Relaxed structures: TiWCN

Hydrostatic pressure was applied to TiWCN. The atoms and the lattice relaxed at each pressure.

TiWCN (R3m), unstable to distortion according to a learned potential, relaxed in MS2 (VASP):
{"group": "R3m", "cell": {"a": 3.036, "c": 15.05}, "sites": [["C", "3a", 0, 0, 0.0021], ["N", "3a", 0, 0, 0.4977], ["Ti", "3a", 0, 0, 0.7444], ["W", "3a", 0, 0, 0.2558]]}

TiWCN (R3m), unstable to distortion according to a learned potential, relaxed in WC (SIESTA):
{"group": "R3m", "cell": {"a": 3.038, "c": 15.03}, "sites": [["C", "3a", 0, 0, 0.9981], ["N", "3a", 0, 0, 0.5015], ["Ti", "3a", 0, 0, 0.256], ["W", "3a", 0, 0, 0.7444]]}

TiWCN (R3m), at 3 GPa, relaxed in r2SCAN (VASP):
{"group": "R3m", "cell": {"a": 3.037, "c": 15.028}, "sites": [["C", "3a", 0, 0, 0.9982], ["N", "3a", 0, 0, 0.5013], ["Ti", "3a", 0, 0, 0.2564], ["W", "3a", 0, 0, 0.7442]]}

TiWCN (R3m), at 3 GPa, relaxed in PBE (GPAW):
{"group": "R3m", "cell": {"a": 3.044, "c": 15.049}, "sites": [["C", "3a", 0, 0, 0.9983], ["N", "3a", 0, 0, 0.5009], ["Ti", "3a", 0, 0, 0.2564], ["W", "3a", 0, 0, 0.7445]]}

TiWCN (R3m), at 3 GPa, relaxed in MS2 (VASP):
{"group": "R3m", "cell": {"a": 3.026, "c": 15.005}, "sites": [["C", "3a", 0, 0, 0.9978], ["N", "3a", 0, 0, 0.5024], ["Ti", "3a", 0, 0, 0.2555], ["W", "3a", 0, 0, 0.7443]]}

TiWCN (R3m), at 3 GPa, relaxed in WC (SIESTA):
{"group": "R3m", "cell": {"a": 3.028, "c": 14.981}, "sites": [["C", "3a", 0, 0, 0.998], ["N", "3a", 0, 0, 0.5017], ["Ti", "3a", 0, 0, 0.2558], ["W", "3a", 0, 0, 0.7446]]}

TiWCN (R3m), at 6 GPa, relaxed in r2SCAN (VASP):
{"group": "R3m", "cell": {"a": 3.028, "c": 14.983}, "sites": [["C", "3a", 0, 0, 0.9981], ["N", "3a", 0, 0, 0.5015], ["Ti", "3a", 0, 0, 0.2562], ["W", "3a", 0, 0, 0.7443]]}

TiWCN (R3m), at 6 GPa, relaxed in PBE (GPAW):
{"group": "R3m", "cell": {"a": 3.034, "c": 15.0}, "sites": [["C", "3a", 0, 0, 0.9981], ["N", "3a", 0, 0, 0.5011], ["Ti", "3a", 0, 0, 0.2562], ["W", "3a", 0, 0, 0.7446]]}

TiWCN (R3m), at 6 GPa, relaxed in MS2 (VASP):
{"group": "R3m", "cell": {"a": 3.017, "c": 14.962}, "sites": [["C", "3a", 0, 0, 0.0023], ["N", "3a", 0, 0, 0.4975], ["Ti", "3a", 0, 0, 0.7446], ["W", "3a", 0, 0, 0.2556]]}

TiWCN (R3m), at 6 GPa, relaxed in WC (SIESTA):
{"group": "R3m", "cell": {"a": 3.019, "c": 14.935}, "sites": [["C", "3a", 0, 0, 0.9979], ["N", "3a", 0, 0, 0.5019], ["Ti", "3a", 0, 0, 0.2556], ["W", "3a", 0, 0, 0.7447]]}

TiWCN (R3m), at 12 GPa, relaxed in r2SCAN (VASP):
{"group": "R3m", "cell": {"a": 3.01, "c": 14.899}, "sites": [["C", "3a", 0, 0, 0.9978], ["N", "3a", 0, 0, 0.5018], ["Ti", "3a", 0, 0, 0.256], ["W", "3a", 0, 0, 0.7445]]}

TiWCN (R3m), at 12 GPa, relaxed in PBE (GPAW):
{"group": "R3m", "cell": {"a": 3.017, "c": 14.909}, "sites": [["C", "3a", 0, 0, 0.0021], ["N", "3a", 0, 0, 0.4986], ["Ti", "3a", 0, 0, 0.7441], ["W", "3a", 0, 0, 0.2552]]}

TiWCN (R3m), at 12 GPa, relaxed in PBEsol (VASP):
{"group": "R3m", "cell": {"a": 2.993, "c": 14.786}, "sites": [["C", "3a", 0, 0, 0.9976], ["N", "3a", 0, 0, 0.5019], ["Ti", "3a", 0, 0, 0.2554], ["W", "3a", 0, 0, 0.7451]]}

TiWCN (R3m), at 12 GPa, relaxed in MS2 (VASP):
{"group": "R3m", "cell": {"a": 3.001, "c": 14.88}, "sites": [["C", "3a", 0, 0, 0.0026], ["N", "3a", 0, 0, 0.4972], ["Ti", "3a", 0, 0, 0.7449], ["W", "3a", 0, 0, 0.2554]]}

TiWCN (R3m), at 12 GPa, relaxed in WC (SIESTA):
{"group": "R3m", "cell": {"a": 3.003, "c": 14.851}, "sites": [["C", "3a", 0, 0, 0.9977], ["N", "3a", 0, 0, 0.5022], ["Ti", "3a", 0, 0, 0.2553], ["W", "3a", 0, 0, 0.7449]]}
